Relaxed structures from a DFT study of Se on C's site in C (Fd-3m); neutral

They can include metastable forms, forms that only their symmetry keeps from distorting, and reference structures, such as a clean host or a free molecule. Many lattices were held, and may come from another functional.

A supercell with the defect (63 C and 1 Se atoms), relaxed in r2SCAN:
64
Lattice="0 0 7.1222 0 -7.1222 0 7.1222 0 0" pbc="T T T"
C 4.009 -6.671 0.438
C 0.447 -3.109 0.438
C 3.994 -3.125 0.442
C 5.749 -1.369 0.394
C 2.228 -4.89 0.451
C 5.744 -4.824 0.46
C 2.294 -1.375 0.46
Se 0.289 -6.83 0.597
C 3.127 -5.787 1.339
C 1.331 -3.991 1.339
C 4.866 -3.971 1.331
C 3.147 -2.253 1.331
C 6.69 -2.212 1.318
C 4.906 -0.428 1.318
C 6.52 -5.526 1.488
C 1.592 -0.598 1.488
C 3.997 -4.884 2.231
C 2.234 -3.121 2.231
C 5.786 -3.092 2.222
C 4.026 -1.333 2.222
C 2.294 -6.692 2.264
C 5.749 -6.626 2.259
C 0.426 -4.824 2.264
C 0.492 -1.369 2.259
C 1.336 -5.783 3.12
C 4.862 -5.771 3.146
C 3.112 -4.006 3.118
C 6.677 -3.971 3.142
C 1.347 -2.256 3.146
C 4.903 -2.215 3.105
C 3.147 -0.441 3.142
C 6.69 -0.428 3.102
C 0.447 -6.671 3.999
C 3.994 -6.674 4.014
C 2.22 -4.898 4.01
C 5.777 -4.884 4.011
C 0.444 -3.125 4.014
C 4.006 -3.112 4.002
C 2.234 -1.342 4.011
C 5.786 -1.333 3.982
C 3.111 -5.793 4.897
C 6.669 -5.787 4.881
C 1.325 -4.007 4.897
C 4.89 -4.006 4.896
C 6.677 -2.253 4.861
C 3.112 -2.228 4.896
C 1.331 -0.449 4.881
C 4.866 -0.441 4.861
C 5.744 -6.692 5.714
C 0.426 -1.375 5.714
C 2.228 -6.684 5.78
C 0.435 -4.89 5.78
C 3.998 -4.898 5.787
C 2.22 -3.121 5.787
C 5.777 -3.121 5.774
C 3.997 -1.342 5.774
C 6.52 -0.598 6.416
C 1.383 -5.735 6.625
C 4.888 -5.783 6.672
C 3.111 -4.007 6.683
C 6.669 -3.991 6.677
C 4.862 -2.256 6.661
C 1.336 -2.23 6.672
C 3.127 -0.449 6.677

A supercell with the defect (215 C and 1 Se atoms), relaxed in r2SCAN:
216
Lattice="0 0 10.6834 0 -10.6834 0 10.6834 0 0" pbc="T T T"
C 7.559 -10.231 0.435
C 5.786 -8.453 0.445
C 0.443 -6.668 0.447
C 4.009 -6.675 0.448
C 7.547 -6.655 0.445
C 2.229 -4.896 0.446
C 5.784 -4.9 0.445
C 9.347 -4.891 0.442
C 0.452 -3.115 0.438
C 4.031 -3.138 0.448
C 7.553 -3.129 0.433
C 9.304 -1.37 0.383
C 5.792 -1.337 0.443
C 4.02 -10.24 0.45
C 2.237 -8.452 0.456
C 9.302 -8.39 0.459
C 2.308 -1.378 0.476
Se 0.311 -10.407 0.579
C 3.14 -9.352 1.349
C 6.674 -9.341 1.335
C 1.332 -7.552 1.343
C 4.899 -7.563 1.339
C 8.418 -7.525 1.337
C 3.119 -5.785 1.339
C 6.67 -5.775 1.335
C 10.235 -5.776 1.338
C 1.342 -4.006 1.337
C 4.909 -4.016 1.336
C 8.459 -3.999 1.329
C 3.165 -2.267 1.342
C 6.682 -2.226 1.33
C 10.26 -2.21 1.314
C 4.91 -0.448 1.342
C 8.459 -0.428 1.314
C 10.093 -9.119 1.48
C 1.623 -0.594 1.527
C 5.793 -10.236 2.228
C 4.017 -8.454 2.232
C 7.551 -8.442 2.232
C 2.229 -6.671 2.231
C 5.786 -6.67 2.229
C 9.339 -6.653 2.235
C 0.448 -4.891 2.227
C 4.014 -4.9 2.229
C 7.568 -4.887 2.225
C 2.245 -3.133 2.236
C 5.797 -3.118 2.226
C 9.358 -3.103 2.216
C 4.039 -1.346 2.243
C 7.576 -1.328 2.216
C 2.319 -10.253 2.291
C 9.312 -10.195 2.261
C 0.432 -8.39 2.272
C 0.507 -1.37 2.27
C 1.347 -9.342 3.136
C 4.907 -9.346 3.126
C 8.425 -9.33 3.149
C 3.12 -7.565 3.12
C 6.671 -7.558 3.121
C 1.338 -5.78 3.122
C 4.899 -5.786 3.119
C 8.455 -5.772 3.119
C 3.127 -4.014 3.122
C 6.683 -4.002 3.115
C 10.244 -3.999 3.114
C 4.915 -2.23 3.123
C 8.468 -2.216 3.105
C 6.683 -0.441 3.116
C 10.259 -0.428 3.114
C 10.236 -7.525 3.156
C 1.362 -2.259 3.157
C 3.175 -0.445 3.173
C 0.455 -10.231 4.015
C 4.039 -10.24 4.037
C 7.556 -10.23 4.018
C 2.232 -8.453 4.016
C 5.787 -8.452 4.012
C 9.341 -8.442 4.023
C 0.445 -6.655 4.027
C 4.008 -6.676 4.01
C 7.566 -6.669 4.008
C 2.232 -4.899 4.012
C 5.79 -4.894 4.007
C 9.349 -4.887 4.005
C 0.457 -3.129 4.021
C 4.016 -3.119 4.011
C 7.574 -3.111 4
C 2.249 -1.343 4.031
C 5.798 -1.336 4.009
C 9.358 -1.328 3.998
C 3.124 -9.346 4.907
C 6.67 -9.345 4.904
C 10.238 -9.341 4.9
C 1.337 -7.56 4.905
C 4.896 -7.565 4.901
C 8.453 -7.558 4.903
C 3.118 -5.788 4.901
C 6.676 -5.783 4.897
C 10.239 -5.775 4.904
C 1.339 -4.015 4.906
C 4.901 -4.007 4.899
C 8.459 -4.002 4.891
C 3.128 -2.231 4.908
C 6.682 -2.225 4.892
C 10.243 -2.226 4.892
C 1.345 -0.445 4.902
C 4.912 -0.444 4.91
C 8.458 -0.441 4.891
C 2.23 -10.238 5.79
C 5.784 -10.238 5.789
C 9.345 -10.236 5.78
C 0.445 -8.453 5.788
C 4.007 -8.456 5.793
C 7.562 -8.452 5.787
C 2.227 -6.676 5.793
C 5.785 -6.675 5.788
C 9.345 -6.67 5.788
C 0.446 -4.9 5.79
C 4.008 -4.898 5.789
C 7.567 -4.894 5.783
C 2.231 -3.121 5.79
C 5.789 -3.116 5.785
C 9.347 -3.118 5.776
C 0.447 -1.337 5.782
C 4.015 -1.339 5.792
C 7.565 -1.336 5.776
C 1.335 -9.347 6.674
C 4.895 -9.348 6.678
C 8.448 -9.346 6.667
C 3.115 -7.567 6.682
C 6.673 -7.565 6.678
C 10.235 -7.563 6.674
C 1.334 -5.787 6.68
C 4.895 -5.787 6.679
C 8.454 -5.786 6.675
C 3.117 -4.009 6.681
C 6.675 -4.007 6.673
C 10.238 -4.016 6.664
C 1.336 -2.232 6.67
C 4.897 -2.228 6.677
C 8.45 -2.23 6.658
C 3.12 -0.447 6.677
C 6.664 -0.444 6.662
C 10.232 -0.448 6.664
C 7.536 -10.24 7.535
C 0.442 -3.138 7.542
C 9.331 -1.346 7.535
C 0.44 -10.24 7.554
C 4.009 -10.241 7.564
C 2.224 -8.46 7.568
C 5.781 -8.456 7.567
C 9.341 -8.454 7.557
C 0.442 -6.675 7.565
C 4.004 -6.678 7.57
C 7.563 -6.676 7.565
C 2.226 -4.9 7.57
C 5.784 -4.898 7.566
C 9.344 -4.9 7.56
C 4.006 -3.119 7.568
C 7.563 -3.119 7.557
C 2.227 -1.339 7.561
C 5.781 -1.339 7.559
C 10.225 -9.352 8.434
C 6.667 -9.346 8.449
C 8.451 -4.014 8.447
C 10.232 -2.267 8.408
C 6.665 -2.231 8.446
C 1.327 -0.452 8.437
C 8.401 -0.445 8.398
C 3.123 -9.355 8.451
C 1.329 -7.563 8.452
C 4.892 -7.567 8.458
C 8.453 -7.565 8.454
C 3.114 -5.789 8.46
C 6.672 -5.788 8.456
C 10.235 -5.785 8.455
C 1.334 -4.009 8.454
C 4.893 -4.009 8.457
C 3.116 -2.226 8.458
C 4.897 -0.447 8.454
C 9.282 -10.253 9.255
C 2.238 -10.25 9.336
C 5.784 -10.238 9.343
C 0.435 -8.452 9.336
C 7.557 -8.453 9.342
C 5.781 -6.676 9.346
C 9.343 -6.671 9.345
C 0.444 -4.896 9.345
C 4.004 -4.9 9.348
C 7.562 -4.899 9.342
C 2.226 -3.114 9.348
C 5.784 -3.121 9.342
C 9.337 -3.133 9.329
C 0.415 -1.378 9.266
C 4.013 -1.339 9.347
C 7.543 -1.343 9.324
C 4.006 -8.46 9.35
C 2.223 -6.678 9.351
C 10.047 -0.594 9.951
C 1.394 -9.299 10.18
C 4.899 -9.347 10.239
C 8.437 -9.342 10.226
C 3.122 -7.563 10.245
C 6.669 -7.56 10.236
C 10.23 -7.552 10.242
C 1.335 -5.783 10.239
C 4.894 -5.787 10.239
C 8.451 -5.78 10.236
C 3.12 -4.009 10.239
C 6.668 -4.015 10.235
C 10.237 -4.006 10.231
C 8.417 -2.259 10.211
C 1.334 -2.227 10.239
C 4.903 -2.232 10.237
C 3.136 -0.452 10.247
C 6.671 -0.445 10.229

A supercell with the defect (63 C and 1 Se atoms), relaxed in HSE06 with r2SCAN's correction to the forces for the k-mesh:
64
Lattice="0 0 7.0868 0 -7.0868 0 7.0868 0 0" pbc="T T T"
Se 0.585 -6.746 0.301
C 5.747 -4.857 0.436
C 2.261 -4.791 0.426
C 0.438 -3.102 0.448
C 3.998 -3.108 0.448
C 5.692 -1.384 0.444
C 3.981 -6.641 0.451
C 2.243 -1.365 0.48
C 3.095 -5.757 1.332
C 1.333 -3.972 1.331
C 4.865 -3.988 1.325
C 3.126 -2.241 1.345
C 6.629 -2.237 1.344
C 4.861 -0.447 1.332
C 6.582 -5.676 1.391
C 1.449 -0.631 1.548
C 5.751 -6.647 2.222
C 0.45 -4.857 2.225
C 3.985 -4.876 2.214
C 2.219 -3.104 2.227
C 5.752 -3.116 2.221
C 3.988 -1.335 2.225
C 2.236 -6.669 2.271
C 0.442 -1.384 2.28
C 1.324 -5.76 3.108
C 4.868 -5.761 3.104
C 3.099 -3.985 3.1
C 6.648 -3.988 3.107
C 1.319 -2.241 3.132
C 4.869 -2.219 3.104
C 3.115 -0.44 3.13
C 6.641 -0.447 3.111
C 0.434 -6.641 3.991
C 3.995 -6.638 3.978
C 2.218 -4.86 3.976
C 5.759 -4.876 3.988
C 0.438 -3.108 3.974
C 3.982 -3.099 3.991
C 2.208 -1.324 4.009
C 5.747 -1.335 3.984
C 3.128 -5.735 4.845
C 1.322 -3.947 4.839
C 6.628 -2.241 4.847
C 6.641 -5.757 4.877
C 4.873 -3.985 4.874
C 3.089 -2.202 4.884
C 1.31 -0.422 4.893
C 4.843 -0.44 4.858
C 5.701 -6.669 5.737
C 2.244 -6.585 5.728
C 0.46 -4.791 5.711
C 0.405 -1.365 5.729
C 3.997 -4.86 5.754
C 2.216 -3.082 5.757
C 5.746 -3.104 5.753
C 3.964 -1.324 5.765
C 1.514 -5.448 6.459
C 6.424 -0.631 6.523
C 4.864 -5.76 6.649
C 6.642 -3.972 6.64
C 3.134 -3.946 6.651
C 1.319 -2.212 6.654
C 4.84 -2.241 6.654
C 3.08 -0.422 6.662

A supercell with the defect (63 C and 1 Se atoms), relaxed in HSE06 with r2SCAN's correction to the forces for the k-mesh:
64
Lattice="0 0 7.0868 0 -7.0868 0 7.0868 0 0" pbc="T T T"
C 3.994 -6.639 0.436
C 2.221 -4.867 0.448
C 0.45 -3.095 0.436
C 3.978 -3.11 0.439
C 5.726 -1.362 0.392
C 5.719 -4.801 0.453
C 2.288 -1.37 0.453
Se 0.286 -6.802 0.6
C 3.114 -5.756 1.333
C 1.329 -3.971 1.333
C 4.845 -3.95 1.326
C 3.135 -2.24 1.326
C 6.66 -2.2 1.312
C 4.885 -0.425 1.312
C 6.491 -5.499 1.482
C 1.587 -0.595 1.482
C 5.726 -6.594 2.246
C 3.983 -4.86 2.219
C 2.228 -3.106 2.219
C 5.763 -3.078 2.21
C 0.494 -1.362 2.246
C 4.01 -1.326 2.21
C 2.288 -6.656 2.254
C 0.433 -4.801 2.254
C 1.333 -5.752 3.105
C 4.841 -5.741 3.132
C 3.1 -3.985 3.103
C 6.647 -3.95 3.128
C 1.344 -2.244 3.132
C 4.882 -2.203 3.091
C 3.135 -0.438 3.128
C 6.66 -0.425 3.087
C 0.45 -6.639 3.979
C 3.978 -6.641 3.994
C 2.215 -4.873 3.99
C 5.754 -4.86 3.99
C 0.447 -3.11 3.994
C 3.991 -3.097 3.981
C 2.228 -1.335 3.99
C 5.763 -1.326 3.963
C 6.647 -2.24 4.838
C 4.845 -0.438 4.838
C 3.098 -5.763 4.874
C 6.639 -5.756 4.858
C 1.322 -3.987 4.874
C 4.869 -3.985 4.873
C 3.1 -2.216 4.873
C 1.329 -0.446 4.858
C 5.719 -6.656 5.685
C 5.754 -3.106 5.745
C 0.433 -1.37 5.685
C 3.983 -1.335 5.745
C 2.221 -6.651 5.751
C 0.437 -4.867 5.751
C 3.982 -4.873 5.757
C 2.215 -3.106 5.757
C 6.491 -0.595 6.386
C 4.868 -5.752 6.64
C 1.378 -5.707 6.595
C 6.639 -3.971 6.644
C 1.333 -2.217 6.64
C 4.841 -2.244 6.629
C 3.114 -0.446 6.644
C 3.098 -3.987 6.65

A supercell with the defect (63 C and 1 Se atoms), relaxed in PBEsol with r2SCAN's correction to the forces for the k-mesh:
64
Lattice="0 0 7.1099 0 -7.1099 0 7.1099 0 0" pbc="T T T"
Se 0.579 -6.757 0.31
C 5.764 -4.872 0.438
C 2.269 -4.809 0.427
C 0.44 -3.112 0.449
C 4.011 -3.118 0.449
C 5.713 -1.387 0.444
C 3.994 -6.662 0.453
C 2.251 -1.369 0.479
C 3.106 -5.776 1.337
C 1.337 -3.986 1.335
C 4.88 -4 1.33
C 3.136 -2.248 1.35
C 6.651 -2.243 1.348
C 4.878 -0.448 1.336
C 6.595 -5.688 1.404
C 1.466 -0.64 1.559
C 5.768 -6.668 2.231
C 0.451 -4.872 2.235
C 3.997 -4.892 2.222
C 2.227 -3.114 2.234
C 5.771 -3.125 2.228
C 4.002 -1.34 2.233
C 2.245 -6.692 2.28
C 0.445 -1.387 2.286
C 1.328 -5.779 3.118
C 4.882 -5.779 3.116
C 3.109 -3.998 3.11
C 6.669 -4 3.119
C 1.323 -2.248 3.142
C 4.885 -2.226 3.114
C 3.126 -0.442 3.141
C 6.662 -0.448 3.121
C 0.436 -6.662 4.004
C 4.008 -6.66 3.991
C 2.225 -4.876 3.989
C 5.777 -4.892 4.001
C 0.439 -3.118 3.988
C 3.995 -3.109 4.003
C 2.216 -1.33 4.021
C 5.766 -1.34 3.997
C 3.138 -5.754 4.861
C 6.661 -5.776 4.893
C 1.326 -3.96 4.855
C 4.888 -3.998 4.89
C 3.099 -2.21 4.9
C 6.649 -2.248 4.863
C 1.315 -0.425 4.909
C 4.858 -0.442 4.873
C 2.253 -6.612 5.746
C 0.462 -4.809 5.73
C 0.409 -1.369 5.747
C 5.719 -6.692 5.754
C 4.01 -4.876 5.773
C 2.224 -3.092 5.775
C 5.764 -3.114 5.772
C 3.977 -1.33 5.783
C 1.526 -5.467 6.472
C 6.439 -0.64 6.533
C 4.881 -5.779 6.671
C 3.143 -3.96 6.673
C 6.663 -3.986 6.662
C 1.324 -2.219 6.674
C 4.857 -2.248 6.675
C 3.09 -0.425 6.683

A supercell with the defect (63 C and 1 Se atoms), relaxed in PBEsol with r2SCAN's correction to the forces for the k-mesh:
64
Lattice="0 0 7.1099 0 -7.1099 0 7.1099 0 0" pbc="T T T"
C 4.007 -6.66 0.437
C 0.452 -3.105 0.437
C 3.991 -3.12 0.439
C 5.744 -1.368 0.392
C 2.23 -4.882 0.452
C 5.736 -4.817 0.456
C 2.294 -1.376 0.456
Se 0.302 -6.809 0.586
C 3.124 -5.775 1.338
C 1.333 -3.984 1.338
C 4.86 -3.962 1.329
C 3.147 -2.248 1.329
C 6.683 -2.205 1.316
C 4.904 -0.425 1.316
C 6.498 -5.508 1.501
C 1.601 -0.61 1.501
C 3.996 -4.876 2.227
C 2.236 -3.116 2.227
C 5.782 -3.086 2.217
C 4.026 -1.33 2.217
C 2.294 -6.679 2.263
C 5.744 -6.615 2.255
C 0.432 -4.817 2.263
C 0.496 -1.368 2.255
C 1.338 -5.771 3.116
C 4.857 -5.758 3.142
C 3.11 -3.998 3.114
C 6.669 -3.962 3.138
C 1.35 -2.251 3.142
C 4.898 -2.21 3.1
C 3.147 -0.439 3.138
C 6.683 -0.425 3.095
C 0.452 -6.66 3.992
C 3.991 -6.662 4.007
C 2.222 -4.889 4.003
C 5.772 -4.876 4.003
C 0.449 -3.12 4.007
C 4.005 -3.107 3.994
C 2.236 -1.34 4.003
C 5.782 -1.33 3.973
C 3.109 -5.781 4.89
C 6.66 -5.775 4.874
C 1.327 -4 4.89
C 4.885 -3.998 4.888
C 3.11 -2.224 4.888
C 6.669 -2.248 4.852
C 1.333 -0.448 4.874
C 4.86 -0.439 4.852
C 5.736 -6.679 5.704
C 0.432 -1.376 5.704
C 2.23 -6.675 5.769
C 0.437 -4.882 5.769
C 3.995 -4.889 5.776
C 2.222 -3.116 5.776
C 5.772 -3.116 5.763
C 3.996 -1.34 5.763
C 6.498 -0.61 6.398
C 1.385 -5.723 6.614
C 4.857 -2.251 6.649
C 4.883 -5.771 6.661
C 3.109 -4 6.672
C 6.66 -3.984 6.666
C 1.338 -2.225 6.661
C 3.124 -0.448 6.666
